Relaxed structures: MgGeN2

Films of MgGeN2 with (110) faces were cut to different thicknesses. Each has the bulk's composition, and bare surfaces. Indices refer to the conventional cell of the ordered crystal (I-42d). The in-plane lattice was held at the bulk's, and all atoms relaxed.

MgGeN2 (I-42d), relaxed in HSE06 (our DFT code):
{"group": "I-42d", "cell": {"a": 4.676, "c": 8.547}, "sites": [["Ge", "4b", 0, 0, 0.5], ["Mg", "4a", 0, 0, 0], ["N", "8d", 0.2102, 0.75, 0.625]]}

The (110) surface of MgGeN2 (I-42d), 5.0 Å film, relaxed in HSE06 (our DFT code):
12
Lattice="5.4034 -0.0158 0 -1.3419 5.2341 0 0 0 16.5781" pbc="T T F"
N 2.873 1.869 6.5
Mg 4.707 2.628 6.635
N -0.342 4.637 6.781
Ge 2.611 0.204 6.897
N 2.342 4.622 8.158
Mg 2.022 2.616 8.289
Ge -1.299 5.201 8.289
N 0.156 1.813 8.42
Ge 4.505 2.638 9.682
N -0.518 4.411 9.797
Mg 2.67 0.01 9.943
N 2.955 1.975 10.078

The (110) surface of MgGeN2 (I-42d), 5.0 Å film, relaxed in PBEsol (Quantum ESPRESSO):
12
Lattice="5.409 -0.0002 0 -1.3282 5.2434 0 0 0 16.5781" pbc="T T F"
N 2.874 1.893 6.486
Mg 4.726 2.643 6.633
N -0.334 4.649 6.762
Ge 2.614 0.215 6.883
N 2.36 4.635 8.158
Mg 2.036 2.625 8.289
Ge -1.28 5.206 8.289
N 0.168 1.818 8.42
Ge 4.514 2.657 9.695
N -0.508 4.426 9.816
Mg 2.679 0.013 9.946
N 2.951 1.993 10.092

The (110) surface of MgGeN2 (I-42d), 5.0 Å film, relaxed in r2SCAN (our DFT code):
12
Lattice="5.4101 -0.0164 0 -1.3442 5.2404 0 0 0 16.5781" pbc="T T F"
N 2.874 1.876 6.501
Mg 4.72 2.627 6.63
N -0.349 4.644 6.775
Ge 2.614 0.202 6.888
N 2.342 4.625 8.161
Mg 2.028 2.616 8.289
Ge -1.301 5.207 8.289
N 0.157 1.818 8.417
Ge 4.512 2.64 9.69
N -0.521 4.422 9.803
Mg 2.678 0.004 9.948
N 2.953 1.978 10.077

The (110) surface of MgGeN2 (I-42d), 5.0 Å film, relaxed in LDA (CP2K):
12
Lattice="5.3582 0.0031 0 -1.3125 5.195 0 0 0 16.5781" pbc="T T F"
N 2.845 1.866 6.498
Mg 4.692 2.628 6.625
N -0.32 4.628 6.792
Ge 2.594 0.214 6.886
N 2.345 4.604 8.143
Mg 2.017 2.603 8.289
Ge -1.268 5.16 8.289
N 0.159 1.795 8.435
Ge 4.475 2.631 9.692
N -0.519 4.372 9.786
Mg 2.65 0.004 9.953
N 2.936 1.982 10.08

The (110) surface of MgGeN2 (I-42d), 6.6 Å film, relaxed in HSE06 (our DFT code):
16
Lattice="5.4034 -0.0158 0 -1.3419 5.2341 0 0 0 18.239" pbc="T T F"
N 2.846 1.843 6.483
Mg 4.672 2.609 6.678
N -0.36 4.609 6.813
Ge 2.586 0.185 6.911
Mg 2.018 2.614 8.206
N 2.318 4.622 8.172
Ge -1.319 5.199 8.294
N 0.113 1.818 8.404
N -0.558 4.435 9.835
Ge -0.648 2.582 9.945
Mg 2.689 -0.003 10.033
N 2.989 2.005 10.067
Ge 1.915 2.802 11.328
N 0.311 1.992 11.426
Mg 5.343 -0.008 11.561
N 2.175 4.46 11.756

The (110) surface of MgGeN2 (I-42d), 6.6 Å film, relaxed in PBEsol (Quantum ESPRESSO):
16
Lattice="5.409 -0.0002 0 -1.3282 5.2434 0 0 0 18.239" pbc="T T F"
N 2.847 1.867 6.465
Mg 4.69 2.624 6.665
N -0.354 4.621 6.79
Ge 2.588 0.196 6.896
Mg 2.03 2.623 8.208
N 2.333 4.635 8.171
Ge -1.302 5.206 8.29
N 0.123 1.823 8.397
N -0.541 4.445 9.842
Ge -0.638 2.584 9.949
Mg 2.695 0.001 10.031
N 2.998 2.013 10.068
Ge 1.924 2.818 11.343
N 0.31 1.999 11.449
Mg 5.354 0.002 11.574
N 2.183 4.489 11.774

The (110) surface of MgGeN2 (I-42d), 6.6 Å film, relaxed in r2SCAN (our DFT code):
16
Lattice="5.4101 -0.0164 0 -1.3442 5.2404 0 0 0 18.239" pbc="T T F"
N 2.848 1.849 6.482
Mg 4.684 2.608 6.668
N -0.367 4.617 6.807
Ge 2.59 0.184 6.903
Mg 2.022 2.613 8.208
N 2.318 4.624 8.175
Ge -1.321 5.206 8.294
N 0.113 1.823 8.4
N -0.559 4.444 9.839
Ge -0.649 2.586 9.945
Mg 2.694 -0.007 10.031
N 2.99 2.004 10.064
Ge 1.918 2.804 11.336
N 0.305 1.996 11.432
Mg 5.356 -0.012 11.571
N 2.176 4.469 11.757

The (110) surface of MgGeN2 (I-42d), 6.6 Å film, relaxed in LDA (CP2K):
16
Lattice="5.3582 0.0031 0 -1.3125 5.195 0 0 0 18.239" pbc="T T F"
N 2.815 1.836 6.479
Mg 4.659 2.598 6.654
N -0.341 4.593 6.828
Ge 2.564 0.195 6.91
Mg 2.013 2.6 8.214
N 2.318 4.604 8.166
Ge -1.29 5.16 8.296
N 0.109 1.802 8.412
N -0.547 4.4 9.827
Ge -0.634 2.563 9.943
Mg 2.669 0.003 10.025
N 2.975 2.006 10.073
Ge 1.908 2.792 11.329
N 0.316 1.996 11.411
Mg 4.002 5.196 11.585
N 2.158 4.433 11.76

The (110) surface of MgGeN2 (I-42d), 8.3 Å film, relaxed in HSE06 (our DFT code):
20
Lattice="5.4034 -0.0158 0 -1.3419 5.2341 0 0 0 19.8999" pbc="T T F"
N 2.858 1.876 6.488
Mg 4.684 2.639 6.695
N -0.347 4.641 6.817
Ge 2.599 0.215 6.896
N 2.336 4.641 8.149
Mg 2.035 2.63 8.239
Ge -1.304 5.225 8.301
N 0.123 1.844 8.425
N -0.564 4.466 9.847
Ge -0.654 2.604 9.95
Mg 1.384 5.207 9.95
N 2.967 2.044 10.053
N 0.273 2.037 11.475
Ge 2.048 2.575 11.599
Mg 4.043 5.209 11.661
N 2.167 4.424 11.75
Ge 2.46 0.037 13.004
N 2.85 1.791 13.083
Mg 4.684 2.639 13.205
N -0.428 4.613 13.412

The (110) surface of MgGeN2 (I-42d), 8.3 Å film, relaxed in PBEsol (Quantum ESPRESSO):
20
Lattice="5.409 -0.0002 0 -1.3282 5.2434 0 0 0 19.8999" pbc="T T F"
N 2.857 1.9 6.465
Mg 4.7 2.655 6.678
N -0.341 4.652 6.792
Ge 2.601 0.227 6.878
N 2.353 4.653 8.144
Mg 2.045 2.638 8.233
Ge -1.287 5.233 8.294
N 0.132 1.85 8.415
Ge -0.646 2.607 9.95
N -0.548 4.477 9.852
Mg 1.403 5.223 9.95
N 2.975 2.053 10.048
N 0.279 2.04 11.485
Ge 2.061 2.584 11.606
Mg 4.066 5.234 11.667
N 2.189 4.442 11.756
Ge 2.459 0.045 13.021
N 2.856 1.81 13.108
Mg 4.701 2.656 13.222
N -0.428 4.629 13.435

The (110) surface of MgGeN2 (I-42d), 8.3 Å film, relaxed in r2SCAN (our DFT code):
20
Lattice="5.4101 -0.0164 0 -1.3442 5.2404 0 0 0 19.8999" pbc="T T F"
N 2.859 1.882 6.486
Mg 4.696 2.638 6.684
N -0.353 4.647 6.81
Ge 2.603 0.214 6.888
Mg 2.038 2.629 8.237
N 2.337 4.642 8.152
Ge -1.306 5.232 8.3
N 0.123 1.849 8.421
Ge -0.656 2.607 9.95
N -0.564 4.474 9.851
Mg 1.386 5.213 9.95
N 2.968 2.044 10.049
N 0.271 2.039 11.479
Ge 2.05 2.577 11.6
N 2.172 4.431 11.748
Mg 4.05 5.215 11.662
Ge 2.465 0.036 13.012
N 2.851 1.797 13.09
Mg 4.694 2.636 13.216
N -0.434 4.619 13.414

The (110) surface of MgGeN2 (I-42d), 8.3 Å film, relaxed in LDA (CP2K):
20
Lattice="5.3582 0.0031 0 -1.3125 5.195 0 0 0 19.8999" pbc="T T F"
N 2.821 1.867 6.489
Mg 4.658 2.634 6.677
N -0.324 4.623 6.836
Ge 2.581 0.222 6.899
N 2.342 4.617 8.144
Mg 2.022 2.611 8.252
Ge -1.273 5.186 8.303
N 0.116 1.827 8.437
N -0.548 4.429 9.839
Ge -0.641 2.586 9.95
Mg 1.399 5.171 9.95
N 2.953 2.046 10.061
N 0.281 2.038 11.463
Ge 2.041 2.562 11.597
Mg 4.033 5.196 11.648
N 2.168 4.393 11.756
Ge 2.441 0.043 13.001
N 2.82 1.781 13.064
Mg 4.659 2.635 13.223
N -0.407 4.601 13.411

The (110) surface of MgGeN2 (I-42d), 10.0 Å film, relaxed in HSE06 (our DFT code):
24
Lattice="5.4034 -0.0158 0 -1.3419 5.2341 0 0 0 21.5608" pbc="T T F"
N 2.841 1.865 6.501
Mg 4.669 2.626 6.698
N -0.365 4.629 6.809
Ge 2.581 0.202 6.902
N 2.317 4.628 8.155
Mg 2.02 2.617 8.254
Ge -1.323 5.211 8.291
N 0.107 1.828 8.43
N -0.57 4.446 9.827
Ge 4.738 2.572 9.957
Mg 1.369 5.2 9.971
N 2.955 2.032 10.074
N 0.253 2.04 11.487
Ge 2.036 2.58 11.604
Mg -1.333 5.208 11.59
N 2.132 4.438 11.733
N 2.809 1.82 13.131
Mg 4.722 2.609 13.307
Ge 1.379 5.203 13.27
N -0.384 4.636 13.406
Ge 5.283 0.194 14.659
N 2.336 4.621 14.751
Mg 1.967 2.634 14.863
N 0.139 1.873 15.06

The (110) surface of MgGeN2 (I-42d), 10.0 Å film, relaxed in PBEsol (Quantum ESPRESSO):
24
Lattice="5.409 -0.0002 0 -1.3282 5.2434 0 0 0 21.5608" pbc="T T F"
N 2.84 1.89 6.475
Mg 4.686 2.642 6.679
N -0.359 4.641 6.781
Ge 2.583 0.215 6.88
N 2.334 4.641 8.145
Mg 2.03 2.626 8.244
Ge -1.306 5.219 8.281
N 0.116 1.834 8.417
N -0.552 4.457 9.828
Ge 4.751 2.591 9.954
Mg 1.388 5.216 9.964
N 2.962 2.042 10.065
N 0.258 2.042 11.496
Ge 2.047 2.591 11.606
Mg -1.317 5.216 11.597
N 2.152 4.457 11.732
N 2.82 1.834 13.144
Mg 4.734 2.626 13.316
Ge 1.398 5.219 13.28
N -0.37 4.641 13.415
Ge 5.288 0.215 14.681
N 2.346 4.641 14.78
Mg 1.981 2.642 14.882
N 0.135 1.89 15.086

The (110) surface of MgGeN2 (I-42d), 10.0 Å film, relaxed in r2SCAN (our DFT code):
24
Lattice="5.4101 -0.0164 0 -1.3442 5.2404 0 0 0 21.5608" pbc="T T F"
N 2.842 1.872 6.498
Mg 4.681 2.625 6.687
N -0.371 4.635 6.802
Ge 2.585 0.201 6.893
N 2.318 4.63 8.156
Mg 2.023 2.617 8.252
Ge -1.325 5.218 8.29
N 0.108 1.833 8.425
N -0.569 4.454 9.83
Ge 4.743 2.575 9.957
Mg 1.37 5.206 9.968
N 2.956 2.032 10.07
N 0.251 2.041 11.491
Ge 2.038 2.583 11.604
Mg -1.335 5.214 11.592
N 2.136 4.446 11.73
N 2.813 1.825 13.136
Mg 4.728 2.609 13.309
Ge 1.38 5.21 13.271
N -0.387 4.638 13.405
Ge 5.29 0.193 14.668
N 2.334 4.627 14.759
Mg 1.976 2.633 14.874
N 0.137 1.88 15.063

The (110) surface of MgGeN2 (I-42d), 10.0 Å film, relaxed in LDA (CP2K):
24
Lattice="5.3582 0.0031 0 -1.3125 5.195 0 0 0 21.5608" pbc="T T F"
N 2.811 1.861 6.509
Mg 4.654 2.623 6.694
N -0.342 4.616 6.835
Ge 2.562 0.215 6.907
N 2.321 4.608 8.153
Mg 2.016 2.603 8.272
Ge -1.294 5.172 8.3
N 0.107 1.81 8.45
N -0.56 4.406 9.825
Ge 4.706 2.569 9.962
Mg 1.372 5.165 9.965
N 2.941 2.032 10.084
N 0.262 2.031 11.477
Ge 2.027 2.568 11.599
Mg 4.051 5.166 11.595
N 2.119 4.408 11.736
N 2.786 1.812 13.111
Mg 4.695 2.605 13.289
Ge 1.385 5.174 13.261
N -0.358 4.607 13.408
Ge 5.241 0.216 14.654
N 2.337 4.618 14.726
Mg 1.975 2.621 14.867
N 0.132 1.86 15.052
